Relaxed structures: Hf2FePtSb2

Films of Hf2FePtSb2 with (110) faces were cut to different thicknesses. Each has the bulk's composition, and bare surfaces. The in-plane lattice was held at the bulk's, and all atoms relaxed.

The (110) surface of Hf2FePtSb2 (I-42d), 4.4 Å film, relaxed in PBEsol:
12
Lattice="7.5224 0 0 -2.4294 7.1194 0 0 0 15.3676" pbc="T T F"
Sb 2.631 0.929 6.357
Sb 4.995 4.383 6.424
Pt 7.484 0.047 6.631
Hf 0.163 2.743 6.824
Fe 2.554 3.522 6.794
Hf 2.428 6.175 6.759
Hf -1.052 6.303 8.543
Hf 3.642 2.615 8.609
Fe 1.339 7.081 8.574
Pt 6.27 3.607 8.736
Sb 6.21 0.823 8.944
Sb 1.416 4.488 9.01

The (110) surface of Hf2FePtSb2 (I-42d), 4.4 Å film, relaxed in r2SCAN:
12
Lattice="7.5645 -0.0012 0 -2.4441 7.1588 0 0 0 15.3676" pbc="T T F"
Sb 2.651 0.926 6.337
Sb 5.028 4.405 6.4
Pt 7.526 0.051 6.639
Hf 0.172 2.761 6.825
Fe 2.555 3.541 6.781
Hf 2.435 6.209 6.779
Hf -1.05 6.341 8.543
Hf 3.657 2.63 8.589
Fe 1.333 7.12 8.587
Pt 6.304 3.63 8.728
Sb 6.25 0.825 8.967
Sb 1.429 4.506 9.03

The (110) surface of Hf2FePtSb2 (I-42d), 6.6 Å film, spin-polarized, relaxed in PBEsol:
18
Lattice="7.5224 0 0 -2.4294 7.1194 0 0 0 17.556" pbc="T T F"
Sb 5.008 4.364 6.394
Sb 2.631 0.918 6.507
Hf 0.113 2.731 6.624
Pt 7.507 0.035 6.662
Hf 2.504 6.214 6.693
Fe 2.508 3.547 6.764
Sb 1.317 4.535 8.73
Sb 6.203 0.848 8.826
Hf 3.716 2.616 8.765
Pt -1.207 3.554 8.778
Hf -1.159 6.318 8.791
Fe 1.423 7.054 8.778
Fe -0.001 0.04 10.792
Hf -0.002 2.57 10.932
Pt 2.508 3.563 10.894
Hf 2.567 6.303 10.863
Sb 2.527 0.773 11.049
Sb 5.127 4.53 11.162

The (110) surface of Hf2FePtSb2 (I-42d), 6.6 Å film, spin-polarized, relaxed in r2SCAN (doubtful):
18
Lattice="7.5645 -0.0012 0 -2.4441 7.1588 0 0 0 17.556" pbc="T T F"
Sb 5.073 4.435 6.378
Sb 2.619 0.908 6.511
Hf 0.041 2.731 6.593
Fe 2.593 3.541 6.619
Pt 7.517 0.078 6.655
Hf 2.535 6.333 6.666
Sb 1.356 4.55 8.658
Hf 3.771 2.616 8.775
Pt -1.204 3.566 8.778
Hf -1.141 6.324 8.781
Fe 1.431 7.092 8.778
Sb 6.257 0.825 8.898
Pt 2.47 3.599 10.9
Hf 2.506 6.292 10.89
Fe -2.398 7.14 10.937
Sb 2.546 0.807 11.045
Hf -0.011 2.659 10.963
Sb 5.122 4.503 11.178

The (110) surface of Hf2FePtSb2 (I-42d), 8.8 Å film, relaxed in PBEsol:
24
Lattice="7.5224 0 0 -2.4294 7.1194 0 0 0 19.7444" pbc="T T F"
Sb 5.021 4.349 6.341
Sb 2.657 0.9 6.474
Hf 0.173 2.717 6.634
Pt 7.513 0.025 6.681
Hf 2.514 6.197 6.741
Fe 2.497 3.568 6.798
Hf 3.7 2.636 8.699
Pt 6.298 3.556 8.74
Hf -1.168 6.291 8.75
Sb 1.312 4.539 8.784
Fe 1.369 7.096 8.802
Sb 6.196 0.843 8.879
Sb 2.434 0.843 10.865
Fe -2.393 7.096 10.942
Hf -0.062 2.636 11.046
Pt 2.537 3.556 11.004
Sb 5.073 4.539 10.96
Hf 2.593 6.291 10.995
Fe 6.258 3.568 12.947
Hf -1.247 6.197 13.004
Pt 3.752 0.025 13.063
Hf 3.934 2.717 13.11
Sb 6.418 0.9 13.27
Sb 1.26 4.349 13.404

The (110) surface of Hf2FePtSb2 (I-42d), 8.8 Å film, relaxed in r2SCAN:
24
Lattice="7.5645 -0.0012 0 -2.4441 7.1588 0 0 0 19.7444" pbc="T T F"
Sb 5.061 4.365 6.312
Sb 2.684 0.898 6.444
Hf 0.182 2.731 6.634
Pt -0.005 0.021 6.677
Hf 2.532 6.227 6.737
Fe 2.498 3.592 6.775
Hf 3.71 2.649 8.684
Pt 6.329 3.577 8.745
Hf -1.176 6.331 8.745
Sb 1.315 4.566 8.775
Fe 1.371 7.135 8.802
Sb 6.222 0.853 8.872
Sb 2.44 0.854 10.873
Fe -2.411 7.135 10.942
Pt 2.546 3.577 10.999
Sb 5.097 4.566 10.969
Hf 2.607 6.331 10.999
Hf -0.072 2.65 11.06
Fe 6.28 3.591 12.969
Hf -1.251 6.227 13.008
Pt 3.778 0.021 13.067
Hf 3.965 2.731 13.111
Sb 6.466 0.898 13.3
Sb 1.279 4.366 13.432

The (110) surface of Hf2FePtSb2 (I-42d), 10.9 Å film, relaxed in PBEsol:
30
Lattice="7.5224 0 0 -2.4294 7.1194 0 0 0 21.9328" pbc="T T F"
Sb 5.032 4.349 6.347
Sb 2.657 0.887 6.471
Hf 0.166 2.713 6.642
Pt -0.004 0.022 6.692
Hf 2.522 6.202 6.726
Fe 2.495 3.564 6.778
Hf 3.706 2.63 8.681
Pt 6.302 3.565 8.76
Sb 1.319 4.543 8.755
Hf -1.174 6.297 8.772
Fe 1.372 7.087 8.791
Sb 6.193 0.847 8.881
Sb 2.457 0.821 10.895
Hf 2.597 6.266 10.946
Fe 7.501 0.015 10.966
Hf 0.001 2.638 10.987
Pt 2.546 3.56 10.966
Sb 5.109 4.529 11.038
Sb 6.291 0.985 13.052
Fe -1.171 3.532 13.142
Pt 3.754 0.004 13.173
Sb 1.219 4.404 13.177
Hf -1.246 6.196 13.161
Hf 3.801 2.762 13.252
Hf 0.038 2.73 15.207
Fe 2.526 3.608 15.155
Pt 5.071 7.116 15.241
Hf 2.579 6.086 15.291
Sb 5.112 4.319 15.461
Sb 2.602 0.952 15.586

The (110) surface of Hf2FePtSb2 (I-42d), 10.9 Å film, relaxed in r2SCAN:
30
Lattice="7.5645 -0.0012 0 -2.4441 7.1588 0 0 0 21.9328" pbc="T T F"
Sb 5.07 4.365 6.316
Sb 2.683 0.889 6.435
Hf 0.177 2.729 6.633
Pt 0.002 0.019 6.68
Hf 2.538 6.231 6.713
Fe 2.499 3.585 6.75
Hf 3.719 2.642 8.665
Sb 1.326 4.567 8.74
Pt 6.336 3.586 8.756
Hf -1.179 6.336 8.761
Fe 1.377 7.125 8.783
Sb 6.221 0.855 8.869
Sb 2.464 0.831 10.895
Hf 2.605 6.304 10.943
Fe 7.538 0.018 10.966
Hf -0.004 2.656 10.99
Pt 2.555 3.583 10.966
Sb 5.13 4.557 11.038
Sb 6.321 0.994 13.064
Fe -1.178 3.554 13.15
Pt 3.772 0.003 13.177
Sb 1.226 4.427 13.192
Hf -1.257 6.227 13.172
Hf 3.821 2.784 13.268
Hf 0.043 2.743 15.22
Fe 2.534 3.635 15.182
Hf 2.595 6.109 15.3
Pt 5.103 7.15 15.252
Sb 5.146 4.332 15.497
Sb 2.626 0.949 15.617
